Relaxed structures: Ba2SrNBi

In Ba2SrNBi, every Bi atom was replaced by P, As or Sb. Each began in the structure of Ba2SrNBi, and the atoms and the lattice relaxed within its symmetry.

Ba2SrNBi (P4/mmm), relaxed in AM05 (VASP):
{"group": "P4/mmm", "cell": {"a": 5.482, "c": 5.247}, "sites": [["Ba", "2e", 0, 0.5, 0.5], ["Bi", "1c", 0.5, 0.5, 0], ["N", "1b", 0, 0, 0.5], ["Sr", "1a", 0, 0, 0]]}

Ba2SrNBi (P4/mmm), relaxed in optPBE-vdW (VASP):
{"group": "P4/mmm", "cell": {"a": 5.55, "c": 5.304}, "sites": [["Ba", "2e", 0, 0.5, 0.5], ["Bi", "1c", 0.5, 0.5, 0], ["N", "1b", 0, 0, 0.5], ["Sr", "1a", 0, 0, 0]]}

Ba2SrNBi (P4/mmm), relaxed in HISS+SOC (our DFT code):
{"group": "P4/mmm", "cell": {"a": 5.524, "c": 5.249}, "sites": [["Ba", "2e", 0, 0.5, 0.5], ["Bi", "1c", 0.5, 0.5, 0], ["N", "1b", 0, 0, 0.5], ["Sr", "1a", 0, 0, 0]]}

Ba2SrNBi (P4/mmm), relaxed in HSE06 (VASP):
{"group": "P4/mmm", "cell": {"a": 5.528, "c": 5.278}, "sites": [["Ba", "2e", 0, 0.5, 0.5], ["Bi", "1c", 0.5, 0.5, 0], ["N", "1b", 0, 0, 0.5], ["Sr", "1a", 0, 0, 0]]}

Ba2SrNBi (P4/mmm), relaxed in LDA (SIESTA):
{"group": "P4/mmm", "cell": {"a": 5.431, "c": 5.145}, "sites": [["Ba", "2e", 0, 0.5, 0.5], ["Bi", "1c", 0.5, 0.5, 0], ["N", "1b", 0, 0, 0.5], ["Sr", "1a", 0, 0, 0]]}

Ba2SrNP (P4/mmm), unstable to distortion according to a learned potential, relaxed in PBEsol (our DFT code):
{"group": "P4/mmm", "cell": {"a": 5.313, "c": 5.033}, "sites": [["Ba", "2e", 0, 0.5, 0.5], ["N", "1b", 0, 0, 0.5], ["P", "1c", 0.5, 0.5, 0], ["Sr", "1a", 0, 0, 0]]}

Ba2SrNP (P4/mmm), unstable to distortion according to a learned potential, relaxed in optPBE-vdW (VASP):
{"group": "P4/mmm", "cell": {"a": 5.394, "c": 5.115}, "sites": [["Ba", "2e", 0, 0.5, 0.5], ["N", "1b", 0, 0, 0.5], ["P", "1c", 0.5, 0.5, 0], ["Sr", "1a", 0, 0, 0]]}

Ba2SrNP (P4/mmm), unstable to distortion according to a learned potential, relaxed in HISS+SOC (our DFT code):
{"group": "P4/mmm", "cell": {"a": 5.36, "c": 5.065}, "sites": [["Ba", "2e", 0, 0.5, 0.5], ["N", "1b", 0, 0, 0.5], ["P", "1c", 0.5, 0.5, 0], ["Sr", "1a", 0, 0, 0]]}

Ba2SrNP (P4/mmm), unstable to distortion according to a learned potential, relaxed in HSE06 (VASP):
{"group": "P4/mmm", "cell": {"a": 5.366, "c": 5.09}, "sites": [["Ba", "2e", 0, 0.5, 0.5], ["N", "1b", 0, 0, 0.5], ["P", "1c", 0.5, 0.5, 0], ["Sr", "1a", 0, 0, 0]]}

Ba2SrNP (P4/mmm), unstable to distortion according to a learned potential, relaxed in LDA (SIESTA):
{"group": "P4/mmm", "cell": {"a": 5.279, "c": 4.971}, "sites": [["Ba", "2e", 0, 0.5, 0.5], ["N", "1b", 0, 0, 0.5], ["P", "1c", 0.5, 0.5, 0], ["Sr", "1a", 0, 0, 0]]}

Ba2SrNAs (P4/mmm), unstable to distortion according to a learned potential, relaxed in PBEsol (our DFT code):
{"group": "P4/mmm", "cell": {"a": 5.347, "c": 5.073}, "sites": [["As", "1c", 0.5, 0.5, 0], ["Ba", "2e", 0, 0.5, 0.5], ["N", "1b", 0, 0, 0.5], ["Sr", "1a", 0, 0, 0]]}

Ba2SrNAs (P4/mmm), unstable to distortion according to a learned potential, relaxed in optPBE-vdW (VASP):
{"group": "P4/mmm", "cell": {"a": 5.432, "c": 5.159}, "sites": [["As", "1c", 0.5, 0.5, 0], ["Ba", "2e", 0, 0.5, 0.5], ["N", "1b", 0, 0, 0.5], ["Sr", "1a", 0, 0, 0]]}

Ba2SrNAs (P4/mmm), unstable to distortion according to a learned potential, relaxed in HISS+SOC (our DFT code):
{"group": "P4/mmm", "cell": {"a": 5.397, "c": 5.107}, "sites": [["As", "1c", 0.5, 0.5, 0], ["Ba", "2e", 0, 0.5, 0.5], ["N", "1b", 0, 0, 0.5], ["Sr", "1a", 0, 0, 0]]}

Ba2SrNAs (P4/mmm), unstable to distortion according to a learned potential, relaxed in HSE06 (VASP):
{"group": "P4/mmm", "cell": {"a": 5.402, "c": 5.131}, "sites": [["As", "1c", 0.5, 0.5, 0], ["Ba", "2e", 0, 0.5, 0.5], ["N", "1b", 0, 0, 0.5], ["Sr", "1a", 0, 0, 0]]}

Ba2SrNAs (P4/mmm), unstable to distortion according to a learned potential, relaxed in LDA (SIESTA):
{"group": "P4/mmm", "cell": {"a": 5.313, "c": 5.009}, "sites": [["As", "1c", 0.5, 0.5, 0], ["Ba", "2e", 0, 0.5, 0.5], ["N", "1b", 0, 0, 0.5], ["Sr", "1a", 0, 0, 0]]}

Ba2SrNSb (P4/mmm), unstable to distortion according to a learned potential, relaxed in AM05 (VASP):
{"group": "P4/mmm", "cell": {"a": 5.444, "c": 5.209}, "sites": [["Ba", "2e", 0, 0.5, 0.5], ["N", "1b", 0, 0, 0.5], ["Sb", "1c", 0.5, 0.5, 0], ["Sr", "1a", 0, 0, 0]]}

Ba2SrNSb (P4/mmm), unstable to distortion according to a learned potential, relaxed in optPBE-vdW (VASP):
{"group": "P4/mmm", "cell": {"a": 5.514, "c": 5.268}, "sites": [["Ba", "2e", 0, 0.5, 0.5], ["N", "1b", 0, 0, 0.5], ["Sb", "1c", 0.5, 0.5, 0], ["Sr", "1a", 0, 0, 0]]}

Ba2SrNSb (P4/mmm), unstable to distortion according to a learned potential, relaxed in HISS+SOC (our DFT code):
{"group": "P4/mmm", "cell": {"a": 5.49, "c": 5.217}, "sites": [["Ba", "2e", 0, 0.5, 0.5], ["N", "1b", 0, 0, 0.5], ["Sb", "1c", 0.5, 0.5, 0], ["Sr", "1a", 0, 0, 0]]}

Ba2SrNSb (P4/mmm), unstable to distortion according to a learned potential, relaxed in HSE06 (VASP):
{"group": "P4/mmm", "cell": {"a": 5.495, "c": 5.239}, "sites": [["Ba", "2e", 0, 0.5, 0.5], ["N", "1b", 0, 0, 0.5], ["Sb", "1c", 0.5, 0.5, 0], ["Sr", "1a", 0, 0, 0]]}

Ba2SrNSb (P4/mmm), unstable to distortion according to a learned potential, relaxed in LDA (SIESTA):
{"group": "P4/mmm", "cell": {"a": 5.396, "c": 5.112}, "sites": [["Ba", "2e", 0, 0.5, 0.5], ["N", "1b", 0, 0, 0.5], ["Sb", "1c", 0.5, 0.5, 0], ["Sr", "1a", 0, 0, 0]]}

Ba2SrNSb (P4/mmm), held on the lattice of Ba2SrNBi, relaxed in r2SCAN (our DFT code):
{"group": "P4/mmm", "cell": {"a": 5.534, "c": 5.283}, "sites": [["Ba", "2e", 0, 0.5, 0.5], ["N", "1b", 0, 0, 0.5], ["Sb", "1c", 0.5, 0.5, 0], ["Sr", "1a", 0, 0, 0]]}

Ba2SrNSb (P4/mmm), held on the lattice of Ba2SrNBi, relaxed in PBEsol (our DFT code):
{"group": "P4/mmm", "cell": {"a": 5.464, "c": 5.217}, "sites": [["Ba", "2e", 0, 0.5, 0.5], ["N", "1b", 0, 0, 0.5], ["Sb", "1c", 0.5, 0.5, 0], ["Sr", "1a", 0, 0, 0]]}

Ba2SrNSb (P4/mmm), held on the lattice of Ba2SrNBi, relaxed in optPBE-vdW (VASP):
{"group": "P4/mmm", "cell": {"a": 5.55, "c": 5.304}, "sites": [["Ba", "2e", 0, 0.5, 0.5], ["N", "1b", 0, 0, 0.5], ["Sb", "1c", 0.5, 0.5, 0], ["Sr", "1a", 0, 0, 0]]}

Ba2SrNSb (P4/mmm), held on the lattice of Ba2SrNBi, relaxed in HISS+SOC (our DFT code):
{"group": "P4/mmm", "cell": {"a": 5.525, "c": 5.249}, "sites": [["Ba", "2e", 0, 0.5, 0.5], ["N", "1b", 0, 0, 0.5], ["Sb", "1c", 0.5, 0.5, 0], ["Sr", "1a", 0, 0, 0]]}

Ba2SrNSb (P4/mmm), held on the lattice of Ba2SrNBi, relaxed in HSE06 (VASP):
{"group": "P4/mmm", "cell": {"a": 5.528, "c": 5.277}, "sites": [["Ba", "2e", 0, 0.5, 0.5], ["N", "1b", 0, 0, 0.5], ["Sb", "1c", 0.5, 0.5, 0], ["Sr", "1a", 0, 0, 0]]}

Ba2SrNSb (P4/mmm), held on the lattice of Ba2SrNBi, relaxed in LDA (SIESTA):
{"group": "P4/mmm", "cell": {"a": 5.431, "c": 5.145}, "sites": [["Ba", "2e", 0, 0.5, 0.5], ["N", "1b", 0, 0, 0.5], ["Sb", "1c", 0.5, 0.5, 0], ["Sr", "1a", 0, 0, 0]]}
